Relaxed structures: Pt2NiCuAl6

Films of Pt2NiCuAl6 with (11-20) faces were cut to different thicknesses. Each has the bulk's composition, and bare surfaces. The in-plane lattice was held at the bulk's, and all atoms relaxed.

The (11-20) surface of Pt2NiCuAl6 (P3m1), 4.1 Å film, relaxed in r2SCAN:
20
Lattice="10.0835 0 0 0 7.1989 0 0 0 15.0747" pbc="T T F"
Al 0.074 3.624 6.445
Pt 0.748 1.19 6.509
Al 5.041 3.538 6.488
Al 1.757 6.038 6.547
Pt 4.253 5.985 6.502
Cu 9.311 6.043 6.484
Al 3.293 1.146 6.555
Ni 5.823 1.155 6.631
Al 8.267 1.175 6.581
Al 6.809 6.101 6.673
Al 6.809 2.502 8.401
Ni 5.823 4.754 8.444
Al 1.757 2.438 8.528
Al 3.293 4.745 8.52
Al 8.267 4.774 8.494
Al 0.074 0.025 8.629
Pt 4.253 2.385 8.573
Cu 9.311 2.444 8.59
Pt 0.748 4.79 8.566
Al 5.041 7.137 8.587

The (11-20) surface of Pt2NiCuAl6 (P3m1), 4.1 Å film, relaxed in PBEsol:
20
Lattice="10.0736 0 0 0 7.187 0 0 0 15.0747" pbc="T T F"
Al 0.066 3.614 6.424
Al 3.287 1.146 6.546
Pt 0.739 1.18 6.521
Al 5.041 3.533 6.464
Al 1.759 6.024 6.541
Pt 4.258 5.981 6.513
Cu 9.307 6.04 6.49
Ni 5.812 1.148 6.643
Al 8.252 1.183 6.567
Al 6.809 6.085 6.652
Al 6.809 2.491 8.423
Ni 5.812 4.742 8.431
Al 1.759 2.43 8.533
Al 3.287 4.74 8.529
Al 8.252 4.777 8.508
Pt 4.258 2.388 8.561
Cu 9.307 2.446 8.584
Pt 0.739 4.774 8.554
Al 5.041 7.126 8.611
Al 0.066 0.021 8.65

The (11-20) surface of Pt2NiCuAl6 (P3m1), 6.2 Å film, relaxed in r2SCAN:
30
Lattice="10.0835 0 0 0 7.1989 0 0 0 17.1494" pbc="T T F"
Al 0.098 3.604 6.39
Al 3.275 1.138 6.523
Al 8.232 1.169 6.523
Al 5.13 3.582 6.489
Cu 9.308 5.998 6.528
Al 1.779 6.065 6.498
Pt 0.712 1.196 6.575
Ni 5.813 1.206 6.64
Pt 4.276 5.984 6.593
Al 6.807 6.095 6.62
Al 1.753 2.376 8.575
Pt 4.23 2.427 8.575
Al 6.805 2.395 8.575
Cu 9.256 2.459 8.575
Pt 0.737 4.744 8.575
Ni 5.864 4.743 8.575
Al 3.277 4.791 8.575
Al 8.238 4.801 8.575
Al 5.111 7.191 8.575
Al 10.079 7.184 8.575
Ni 5.813 1.206 10.509
Al 6.807 6.095 10.53
Al 3.275 1.138 10.626
Pt 0.712 1.196 10.574
Al 8.232 1.169 10.626
Pt 4.276 5.984 10.556
Cu 9.308 5.998 10.622
Al 5.13 3.582 10.66
Al 1.779 6.065 10.651
Al 0.098 3.604 10.759

The (11-20) surface of Pt2NiCuAl6 (P3m1), 6.2 Å film, relaxed in PBEsol:
30
Lattice="10.0736 0 0 0 7.187 0 0 0 17.1494" pbc="T T F"
Al 0.084 3.598 6.381
Al 3.271 1.14 6.522
Al 8.222 1.179 6.515
Al 5.134 3.576 6.479
Al 1.779 6.05 6.503
Cu 9.301 5.99 6.521
Pt 0.708 1.191 6.577
Ni 5.804 1.204 6.641
Pt 4.278 5.974 6.594
Al 6.807 6.082 6.614
Al 1.755 2.367 8.575
Pt 4.237 2.426 8.575
Al 6.806 2.385 8.575
Cu 9.258 2.456 8.575
Pt 0.728 4.734 8.575
Ni 5.851 4.734 8.575
Al 3.271 4.784 8.575
Al 8.228 4.793 8.575
Al 5.106 7.178 8.575
Al 10.05 7.171 8.575
Ni 5.804 1.204 10.509
Al 6.807 6.082 10.536
Al 3.271 1.14 10.628
Pt 0.708 1.191 10.573
Al 8.222 1.179 10.635
Al 1.779 6.05 10.646
Pt 4.278 5.974 10.555
Cu 9.301 5.99 10.628
Al 5.134 3.576 10.671
Al 0.084 3.598 10.768

The (11-20) surface of Pt2NiCuAl6 (P3m1), 8.3 Å film, relaxed in r2SCAN:
40
Lattice="10.0835 0 0 0 7.1989 0 0 0 19.2241" pbc="T T F"
Al 0.1 3.61 6.39
Al 3.292 1.136 6.509
Pt 0.718 1.199 6.544
Al 8.234 1.178 6.52
Al 5.117 3.582 6.509
Al 1.777 6.05 6.458
Cu 9.319 6 6.512
Ni 5.802 1.204 6.641
Pt 4.285 5.987 6.576
Al 6.802 6.106 6.587
Al 1.765 2.39 8.528
Al 3.268 4.797 8.531
Al 8.222 4.793 8.521
Al 0.044 7.189 8.543
Pt 4.244 2.406 8.627
Al 6.808 2.391 8.564
Cu 9.254 2.43 8.608
Pt 0.723 4.769 8.625
Ni 5.851 4.778 8.611
Al 5.126 7.193 8.59
Pt 0.723 1.169 10.599
Ni 5.851 1.179 10.613
Al 5.126 3.593 10.634
Pt 4.244 6.006 10.597
Cu 9.254 6.029 10.616
Al 3.268 1.198 10.693
Al 8.222 1.193 10.703
Al 0.044 3.589 10.681
Al 1.765 5.989 10.696
Al 6.808 5.991 10.66
Pt 4.285 2.388 12.649
Al 6.802 2.507 12.637
Ni 5.802 4.803 12.583
Cu 9.319 2.4 12.712
Al 3.292 4.736 12.715
Pt 0.718 4.798 12.68
Al 8.234 4.778 12.704
Al 5.117 7.181 12.715
Al 0.1 0.011 12.834
Al 1.777 2.45 12.766

The (11-20) surface of Pt2NiCuAl6 (P3m1), 8.3 Å film, relaxed in PBEsol:
40
Lattice="10.0736 0 0 0 7.187 0 0 0 19.2241" pbc="T T F"
Al 0.089 3.604 6.384
Al 3.288 1.138 6.509
Pt 0.715 1.192 6.547
Al 8.223 1.189 6.517
Al 5.121 3.577 6.5
Al 1.777 6.035 6.467
Cu 9.312 5.993 6.511
Ni 5.794 1.201 6.644
Pt 4.287 5.979 6.58
Al 6.801 6.095 6.583
Al 1.764 2.383 8.531
Al 3.265 4.789 8.537
Al 8.212 4.784 8.521
Al 0.024 7.176 8.547
Pt 4.246 2.403 8.622
Al 6.807 2.386 8.571
Cu 9.253 2.425 8.605
Pt 0.718 4.76 8.623
Ni 5.839 4.769 8.61
Al 5.125 7.18 8.594
Pt 0.718 1.166 10.601
Ni 5.839 1.175 10.614
Al 5.125 3.586 10.63
Pt 4.246 5.997 10.602
Cu 9.253 6.019 10.619
Al 3.265 1.196 10.687
Al 8.212 1.19 10.704
Al 0.024 3.582 10.677
Al 1.764 5.977 10.693
Al 6.807 5.979 10.653
Pt 4.287 2.386 12.644
Al 6.801 2.501 12.641
Ni 5.794 4.794 12.58
Cu 9.312 2.399 12.713
Al 3.288 4.731 12.715
Pt 0.715 4.786 12.677
Al 8.223 4.783 12.707
Al 5.121 7.171 12.724
Al 0.089 0.011 12.84
Al 1.777 2.441 12.757
